Relaxed structures: WRuNi2

In WRuNi2, one Ru atom in 8 was replaced by Fe or Au. All runs used one cell of 32 atoms, in which the atoms and the lattice relaxed.

Fe substituting for Ru in WRuNi2 (I-4m2), 1 in 8, spin-polarized, relaxed in r2SCAN:
{"group": "I-4m2", "cell": {"a": 7.379, "c": 14.689}, "sites": [["Fe", "2a", 0, 0, 0], ["Ni", "2c", 0, 0.5, 0.25], ["Ni", "2d", 0, 0.5, 0.75], ["Ni", "4e", 0, 0, 0.2497], ["Ni", "8g", 0.2477, 0.2477, 0], ["Ni", "8i", 0, 0.2405, 0.8777], ["Ni", "8i", 0, 0.2489, 0.375], ["Ru", "2b", 0, 0, 0.5], ["Ru", "4f", 0, 0.5, 0.5007], ["Ru", "8h", 0.2491, 0.2509, 0.75], ["W", "8i", 0, 0.2513, 0.6248], ["W", "8i", 0, 0.2524, 0.1261]]}

Fe substituting for Ru in WRuNi2 (I-4m2), 1 in 8, spin-polarized, relaxed in PBEsol:
{"group": "I-4m2", "cell": {"a": 7.342, "c": 14.623}, "sites": [["Fe", "2d", 0, 0.5, 0.75], ["Ni", "2a", 0, 0, 0], ["Ni", "2b", 0, 0, 0.5], ["Ni", "4f", 0, 0.5, 0.0001], ["Ni", "8h", 0.2474, 0.2526, 0.75], ["Ni", "8i", 0, 0.2493, 0.125], ["Ni", "8i", 0, 0.2545, 0.6273], ["Ru", "2c", 0, 0.5, 0.25], ["Ru", "4e", 0, 0, 0.25], ["Ru", "8g", 0.2498, 0.2498, 0.5], ["W", "8i", 0, 0.2499, 0.375], ["W", "8i", 0, 0.2541, 0.8734]]}

Au substituting for Ru in WRuNi2 (I-4m2), 1 in 8, relaxed in r2SCAN:
{"group": "I-4m2", "cell": {"a": 7.393, "c": 14.809}, "sites": [["Au", "2a", 0, 0, 0], ["Ni", "2c", 0, 0.5, 0.25], ["Ni", "2d", 0, 0.5, 0.75], ["Ni", "4e", 0, 0, 0.2492], ["Ni", "8g", 0.2479, 0.2479, 0.5], ["Ni", "8i", 0, 0.2475, 0.8731], ["Ni", "8i", 0, 0.249, 0.3752], ["Ru", "2b", 0, 0, 0.5], ["Ru", "4f", 0, 0.5, 0.5008], ["Ru", "8h", 0.25, 0.25, 0.75], ["W", "8i", 0, 0.251, 0.625], ["W", "8i", 0, 0.2575, 0.1284]]}

Au substituting for Ru in WRuNi2 (I-4m2), 1 in 8, relaxed in PBEsol:
{"group": "I-4m2", "cell": {"a": 7.36, "c": 14.786}, "sites": [["Au", "2d", 0, 0.5, 0.75], ["Ni", "2a", 0, 0, 0], ["Ni", "2b", 0, 0, 0.5], ["Ni", "4f", 0, 0.5, 0.5008], ["Ni", "8h", 0.2478, 0.2522, 0.25], ["Ni", "8i", 0, 0.251, 0.1252], ["Ni", "8i", 0, 0.252, 0.6231], ["Ru", "2c", 0, 0.5, 0.25], ["Ru", "4e", 0, 0, 0.2508], ["Ru", "8g", 0.25, 0.25, 0.5], ["W", "8i", 0, 0.2427, 0.8782], ["W", "8i", 0, 0.2491, 0.375]]}
